Relaxed structures: Ta2O4Se

In Ta2O4Se at 6 GPa, every Ta atom was replaced by V, Nb or Sb. Each began in the structure of Ta2O4Se, and the atoms and the lattice relaxed at 6 GPa within its symmetry.

V2O4Se (C2/m), at 6 GPa, relaxed in PBEsol (VASP):
{"group": "C2/m", "cell": {"a": 8.226, "b": 6.797, "c": 5.32, "beta": 127.79}, "sites": [["O", "2a", 0, 0, 0], ["O", "2c", 0, 0, 0.5], ["O", "4f", 0.25, 0.25, 0.5], ["Se", "2d", 0, 0.5, 0.5], ["V", "4i", 0.1715, 0, 0.406]]}

Nb2O4Se (C2/m), at 6 GPa, relaxed in PBEsol (VASP):
{"group": "C2/m", "cell": {"a": 8.657, "b": 7.306, "c": 5.659, "beta": 127.9}, "sites": [["Nb", "4i", 0.179, 0, 0.41], ["O", "2a", 0, 0, 0], ["O", "2c", 0, 0, 0.5], ["O", "4f", 0.25, 0.25, 0.5], ["Se", "2d", 0, 0.5, 0.5]]}
